Crystal record: Ni2AuCu (P4/mmm)

This crystal was derived from Ni2AuZn (P4/mmm) by replacing Zn by Cu.

How was it computed?
Our DFT code relaxed the cell in r2SCAN, with our DFT code's soft PAW datasets, plane waves to 500 eV, Gaussian smearing of 0.1 eV. A copy was also relaxed with the hybrid HSE06 (our DFT code), PBEsol (our DFT code) and the machine-learned potential PET-OMat-S.

Computing times, on virtual CPUs of a shared AMD EPYC server
Method | k-points | One run
r2SCAN (our DFT code) | 10×10×10 | 58 s on 1 CPU
r2SCAN (VASP) | 10×10×10 | not given
PBEsol (our DFT code) | 10×10×10 | 39 s on 1 CPU
TPSS (VASP) | 10×10×10 | not given
r2SCAN+SOC (VASP) | 10×10×10 | not given
r2SCAN-L (VASP) | 10×10×10 | not given
HSE06 (our DFT code) | 8×8×8 | 43 s on 6 CPUs
PET-OMat-S | n/a | under 1 s on 1 CPU
PBEsol+DMFT (w2dynamics) | 16×16×16 | not given
One run is the wall time to compute the 4-atom cell from scratch, at fixed geometry with those k-points, plus any analysis of its bands, orbitals and charges, which differs between methods. DMFT's k-points and times are for primitive cells, which can have fewer atoms, and one run covers its bands and all the iterations of its loop.

r2SCAN tends to overstate a metal's moments. HSE06 tends to make a metal's bands too wide and its moments too large, so a GGA is often nearer to measurement. The density of states is a broadened average over interpolated bands, and can be 20% or more from the value at the Fermi level itself. The spins were started parallel, and another order may lie lower.

Where are the atoms?
data_Ni2AuCu
_symmetry_space_group_name_H-M 'P4/mmm'
_symmetry_Int_Tables_number 123
_cell_length_a 3.683
_cell_length_b 3.683
_cell_length_c 3.686
_cell_angle_alpha 90
_cell_angle_beta 90
_cell_angle_gamma 90
loop_
_atom_site_label
_atom_site_fract_x
_atom_site_fract_y
_atom_site_fract_z
Ni1 0 0.5 0.5
Cu1 0.5 0.5 0
Au1 0 0 0

What does the calculation predict?
Property | r2SCAN | HSE06 | PBEsol | PET-OMat-S
Formation energy (eV/atom) | 0.087 | n/a | 0.059 | 0.057
Spin moment per atom (μB) | 0.29 | 0.48 | 0.18 | n/a
Volume per atom (Å³) | 12.50 | n/a | 12.26 | 12.78
Bulk modulus (GPa) | n/a | n/a | 199 | 174
Density of states at E_F (states/eV per atom) | 0.85 | 0.28 | 1.12 | n/a
Shear modulus (GPa) | n/a | n/a | 70 | 59
Debye temperature from elasticity (K) | n/a | n/a | 339 | 315

It has no band gap in r2SCAN, and the states at the Fermi level are mainly Ni d. It has none in HSE06 either. The force field EAM disagrees on the shear modulus, giving 41 GPa. Dynamical mean-field theory (PBEsol+DMFT in w2dynamics; U = 8.5 eV and J = 0.93 eV on Ni d) describes the paramagnet at 600 K. Such results depend on U and J. The paramagnet is a Fermi liquid. It has a mass enhancement of 2.5 and no large unscreened d moment.

What is known of its stability?
At 0 K, r2SCAN finds no imaginary vibration at the zone centre. In r2SCAN it is unstable against its elements.